Relaxed structures: La4Hg3Zn

In La4Hg3Zn at 8 GPa, every La atom was replaced by Y, Pr or Nd. Each began in the structure of La4Hg3Zn, and the atoms and the lattice relaxed at 8 GPa within its symmetry.

La4Hg3Zn (P4/mmm), at 8 GPa, relaxed in OFR2 (VASP):
{"group": "P4/mmm", "cell": {"a": 3.672, "c": 14.684}, "sites": [["Hg", "1c", 0.5, 0.5, 0], ["Hg", "2h", 0.5, 0.5, 0.26], ["La", "2g", 0, 0, 0.1289], ["La", "2g", 0, 0, 0.3903], ["Zn", "1d", 0.5, 0.5, 0.5]]}

La4Hg3Zn (P4/mmm), at 8 GPa, relaxed in HISS (our DFT code):
{"group": "P4/mmm", "cell": {"a": 3.738, "c": 14.867}, "sites": [["Hg", "1c", 0.5, 0.5, 0], ["Hg", "2h", 0.5, 0.5, 0.2591], ["La", "2g", 0, 0, 0.1282], ["La", "2g", 0, 0, 0.3892], ["Zn", "1d", 0.5, 0.5, 0.5]]}

La4Hg3Zn (P4/mmm), at 8 GPa, relaxed in LDA (CP2K):
{"group": "P4/mmm", "cell": {"a": 3.641, "c": 14.66}, "sites": [["Hg", "1c", 0.5, 0.5, 0], ["Hg", "2h", 0.5, 0.5, 0.2594], ["La", "2g", 0, 0, 0.1286], ["La", "2g", 0, 0, 0.3876], ["Zn", "1d", 0.5, 0.5, 0.5]]}

Y4Hg3Zn (P4/mmm), at 8 GPa, relaxed in r2SCAN (our DFT code):
{"group": "P4/mmm", "cell": {"a": 3.546, "c": 14.325}, "sites": [["Hg", "1c", 0.5, 0.5, 0], ["Hg", "2h", 0.5, 0.5, 0.2578], ["Y", "2g", 0, 0, 0.1282], ["Y", "2g", 0, 0, 0.3851], ["Zn", "1d", 0.5, 0.5, 0.5]]}

Y4Hg3Zn (P4/mmm), at 8 GPa, relaxed in PBEsol (our DFT code):
{"group": "P4/mmm", "cell": {"a": 3.496, "c": 14.269}, "sites": [["Hg", "1c", 0.5, 0.5, 0], ["Hg", "2h", 0.5, 0.5, 0.2585], ["Y", "2g", 0, 0, 0.1287], ["Y", "2g", 0, 0, 0.3861], ["Zn", "1d", 0.5, 0.5, 0.5]]}

Y4Hg3Zn (P4/mmm), at 8 GPa, relaxed in r2SCAN+SOC (our DFT code):
{"group": "P4/mmm", "cell": {"a": 3.545, "c": 14.256}, "sites": [["Hg", "1c", 0.5, 0.5, 0], ["Hg", "2h", 0.5, 0.5, 0.2576], ["Y", "2g", 0, 0, 0.1278], ["Y", "2g", 0, 0, 0.3841], ["Zn", "1d", 0.5, 0.5, 0.5]]}

Y4Hg3Zn (P4/mmm), at 8 GPa, relaxed in OFR2 (VASP):
{"group": "P4/mmm", "cell": {"a": 3.513, "c": 14.234}, "sites": [["Hg", "1c", 0.5, 0.5, 0], ["Hg", "2h", 0.5, 0.5, 0.2578], ["Y", "2g", 0, 0, 0.1283], ["Y", "2g", 0, 0, 0.3853], ["Zn", "1d", 0.5, 0.5, 0.5]]}

Y4Hg3Zn (P4/mmm), at 8 GPa, relaxed in HISS (our DFT code):
{"group": "P4/mmm", "cell": {"a": 3.574, "c": 14.224}, "sites": [["Hg", "1c", 0.5, 0.5, 0], ["Hg", "2h", 0.5, 0.5, 0.257], ["Y", "2g", 0, 0, 0.128], ["Y", "2g", 0, 0, 0.3831], ["Zn", "1d", 0.5, 0.5, 0.5]]}

Y4Hg3Zn (P4/mmm), at 8 GPa, relaxed in HSE06 (our DFT code):
{"group": "P4/mmm", "cell": {"a": 3.571, "c": 14.225}, "sites": [["Hg", "1c", 0.5, 0.5, 0], ["Hg", "2h", 0.5, 0.5, 0.2571], ["Y", "2g", 0, 0, 0.1282], ["Y", "2g", 0, 0, 0.3839], ["Zn", "1d", 0.5, 0.5, 0.5]]}

Y4Hg3Zn (P4/mmm), at 8 GPa, relaxed in LDA (CP2K):
{"group": "P4/mmm", "cell": {"a": 3.457, "c": 14.127}, "sites": [["Hg", "1c", 0.5, 0.5, 0], ["Hg", "2h", 0.5, 0.5, 0.2591], ["Y", "2g", 0, 0, 0.129], ["Y", "2g", 0, 0, 0.3867], ["Zn", "1d", 0.5, 0.5, 0.5]]}
